Relaxed structures: Au5Ag2Cu

Films of Au5Ag2Cu with (100) faces were cut to different thicknesses. Each has the bulk's composition, and bare surfaces. Indices refer to the conventional cell of the ordered crystal (I4/mmm). On the tetragonal axes of the simpler crystal in which Cu and Au aren't told apart, (100) is of the type {110}. The in-plane lattice was held at the bulk's, and all atoms relaxed.

Au5Ag2Cu (I4/mmm), relaxed in PBEsol:
{"group": "I4/mmm", "cell": {"a": 4.001, "c": 16.23}, "sites": [["Ag", "4e", 0, 0, 0.2507], ["Au", "2b", 0, 0, 0.5], ["Au", "8g", 0, 0.5, 0.1215], ["Cu", "2a", 0, 0, 0]]}

The (100) surface of Au5Ag2Cu (I4/mmm), 4.0 Å film, relaxed in r2SCAN:
16
Lattice="4.0445 0 0 0 16.3711 0 0 0 15.0017" pbc="T T F"
Au 2.022 0 6.374
Au 0 2.043 6.427
Au 0 14.328 6.427
Ag 2.022 4.135 6.474
Ag 2.022 12.236 6.474
Au 0 6.235 6.582
Au 0 10.136 6.582
Cu 2.022 8.186 6.874
Cu 0 0 8.128
Au 2.022 1.95 8.42
Au 2.022 14.421 8.42
Ag 0 4.05 8.527
Ag 0 12.321 8.527
Au 2.022 6.142 8.575
Au 0 8.186 8.628
Au 2.022 10.229 8.575

The (100) surface of Au5Ag2Cu (I4/mmm), 4.0 Å film, relaxed in PBEsol:
16
Lattice="4.0014 0 0 -0.0001 16.23 0 0 0 15.0017" pbc="T T F"
Au 2.001 0 6.384
Au 0 2.018 6.446
Au 0 14.212 6.446
Ag 2.001 4.096 6.492
Ag 2.001 12.134 6.493
Au 0 6.181 6.589
Au 0 10.049 6.589
Cu 2.001 8.115 6.845
Cu 0 0 8.157
Au 2.001 1.934 8.412
Au 2.001 14.296 8.412
Ag 0 4.019 8.509
Ag 0 12.211 8.509
Au 2.001 6.097 8.555
Au 0 8.115 8.618
Au 2.001 10.133 8.556

The (100) surface of Au5Ag2Cu (I4/mmm), 6.0 Å film, relaxed in r2SCAN:
24
Lattice="4.0445 0 0 0 16.3711 0 0 0 17.0024" pbc="T T F"
Ag 2.022 4.137 6.421
Ag 2.022 12.234 6.421
Au 0 6.268 6.461
Au 0 10.103 6.461
Au 2.022 0 6.598
Au 0 1.974 6.558
Au 0 14.397 6.558
Cu 2.022 8.186 6.685
Cu 0 0 8.501
Au 2.022 2.113 8.501
Ag 0 4.156 8.501
Au 2.022 6.166 8.501
Au 0 8.186 8.501
Au 2.022 10.205 8.501
Ag 0 12.215 8.501
Au 2.022 14.258 8.501
Cu 2.022 8.186 10.317
Au 2.022 0 10.404
Au 0 1.974 10.444
Au 0 14.397 10.444
Au 0 6.268 10.541
Au 0 10.103 10.541
Ag 2.022 4.137 10.581
Ag 2.022 12.234 10.581

The (100) surface of Au5Ag2Cu (I4/mmm), 6.0 Å film, relaxed in PBEsol:
24
Lattice="4.0014 0 0 -0.0001 16.23 0 0 0 17.0024" pbc="T T F"
Ag 2.001 4.085 6.451
Au 0 6.189 6.5
Au 0 10.041 6.5
Ag 2.001 12.145 6.451
Au 2.001 0 6.594
Au 0 1.963 6.571
Au 0 14.267 6.571
Cu 2.001 8.115 6.691
Cu 0 0 8.501
Au 2.001 2.068 8.501
Ag 0 4.099 8.501
Au 2.001 6.106 8.501
Au 0 8.115 8.501
Au 2.001 10.124 8.501
Ag 0 12.131 8.501
Au 2.001 14.162 8.501
Cu 2.001 8.115 10.312
Au 2.001 0 10.408
Au 0 1.963 10.432
Au 0 14.267 10.432
Au 0 6.189 10.502
Au 0 10.041 10.502
Ag 2.001 4.085 10.552
Ag 2.001 12.145 10.552

The (100) surface of Au5Ag2Cu (I4/mmm), 8.0 Å film, relaxed in r2SCAN:
32
Lattice="4.0445 0 0 0 16.3711 0 0 0 19.0031" pbc="T T F"
Ag 2.022 4.206 6.396
Ag 2.022 12.165 6.396
Au 2.022 0 6.507
Au 0 1.994 6.48
Au 0 14.378 6.48
Au 0 6.368 6.552
Au 0 10.003 6.552
Cu 2.022 8.186 6.8
Cu 0 0 8.4
Au 2.022 2.112 8.398
Ag 0 4.148 8.435
Ag 0 12.223 8.435
Au 2.022 14.259 8.398
Au 2.022 6.175 8.56
Au 2.022 10.197 8.56
Au 0 8.186 8.741
Au 2.022 0 10.262
Au 0 2.011 10.443
Au 0 14.36 10.443
Ag 2.022 4.038 10.568
Au 0 6.073 10.605
Cu 2.022 8.186 10.603
Au 0 10.298 10.605
Ag 2.022 12.333 10.568
Cu 0 0 12.203
Au 2.022 1.817 12.451
Au 2.022 6.192 12.523
Au 0 8.186 12.496
Au 2.022 10.179 12.523
Au 2.022 14.554 12.451
Ag 0 3.979 12.607
Ag 0 12.392 12.607

The (100) surface of Au5Ag2Cu (I4/mmm), 8.0 Å film, relaxed in PBEsol:
32
Lattice="4.0014 0 0 -0.0001 16.23 0 0 0 19.0031" pbc="T T F"
Ag 2.001 4.147 6.436
Ag 2.001 12.083 6.436
Au 2.001 0 6.536
Au 0 1.977 6.514
Au 0 14.253 6.514
Au 0 6.278 6.572
Au 0 9.952 6.572
Cu 2.001 8.115 6.799
Cu 0 0 8.429
Au 2.001 2.076 8.424
Au 2.001 14.154 8.424
Ag 0 4.101 8.454
Ag 0 12.129 8.454
Au 2.001 6.117 8.555
Au 2.001 10.113 8.555
Au 0 8.115 8.703
Au 2.001 0 10.3
Au 0 1.998 10.448
Au 0 14.232 10.448
Ag 2.001 4.014 10.549
Ag 2.001 12.216 10.549
Au 0 6.039 10.579
Cu 2.001 8.115 10.574
Au 0 10.191 10.579
Cu 0 0 12.204
Au 2.001 1.837 12.431
Au 2.001 14.393 12.432
Au 2.001 6.138 12.489
Au 0 8.115 12.468
Au 2.001 10.092 12.489
Ag 0 3.968 12.567
Ag 0 12.262 12.567

The (100) surface of Au5Ag2Cu (I4/mmm), 10.0 Å film, relaxed in r2SCAN:
40
Lattice="4.0445 0 0 0 16.3711 0 0 0 21.0038" pbc="T T F"
Ag 2.022 4.122 6.391
Ag 2.022 12.249 6.391
Au 2.022 0 6.536
Au 0 1.967 6.54
Au 0 6.292 6.491
Au 0 10.079 6.491
Au 0 14.404 6.54
Cu 2.022 8.186 6.725
Ag 0 4.111 8.418
Ag 0 12.26 8.418
Cu 0 0 8.486
Au 2.022 2.03 8.489
Au 2.022 6.162 8.48
Au 2.022 10.209 8.48
Au 2.022 14.342 8.489
Au 0 8.186 8.592
Au 2.022 0 10.502
Au 0 1.981 10.502
Ag 2.022 4.075 10.502
Au 0 6.121 10.502
Cu 2.022 8.186 10.502
Au 0 10.25 10.502
Ag 2.022 12.296 10.502
Au 0 14.39 10.502
Au 0 8.186 12.412
Cu 0 0 12.518
Au 2.022 2.03 12.514
Au 2.022 6.162 12.524
Au 2.022 10.209 12.524
Au 2.022 14.342 12.514
Ag 0 4.111 12.585
Ag 0 12.26 12.585
Cu 2.022 8.186 14.279
Au 2.022 0 14.468
Au 0 1.967 14.464
Au 0 6.292 14.513
Au 0 10.079 14.513
Au 0 14.404 14.464
Ag 2.022 4.122 14.613
Ag 2.022 12.249 14.613

The (100) surface of Au5Ag2Cu (I4/mmm), 10.0 Å film, relaxed in PBEsol:
40
Lattice="4.0014 0 0 0 16.23 0 0 0 21.0038" pbc="T T F"
Ag 2.001 4.077 6.444
Ag 2.001 12.153 6.444
Au 0 6.217 6.535
Au 0 10.013 6.535
Au 2.001 0 6.571
Au 0 1.955 6.573
Au 0 14.275 6.573
Cu 2.001 8.115 6.742
Ag 0 4.072 8.448
Ag 0 12.158 8.448
Cu 0 0 8.506
Au 2.001 2.01 8.507
Au 2.001 6.109 8.499
Au 2.001 10.121 8.499
Au 2.001 14.22 8.507
Au 0 8.115 8.594
Au 2.001 0 10.502
Au 0 1.972 10.502
Ag 2.001 4.041 10.502
Au 0 6.078 10.502
Cu 2.001 8.115 10.502
Au 0 10.152 10.502
Ag 2.001 12.189 10.502
Au 0 14.258 10.502
Au 0 8.115 12.41
Cu 0 0 12.498
Au 2.001 2.01 12.497
Au 2.001 6.109 12.505
Au 2.001 10.121 12.505
Au 2.001 14.22 12.497
Ag 0 4.072 12.555
Ag 0 12.158 12.555
Cu 2.001 8.115 14.262
Au 2.001 0 14.433
Au 0 1.955 14.431
Au 0 14.275 14.431
Au 0 6.217 14.469
Au 0 10.013 14.469
Ag 2.001 4.077 14.559
Ag 2.001 12.153 14.559
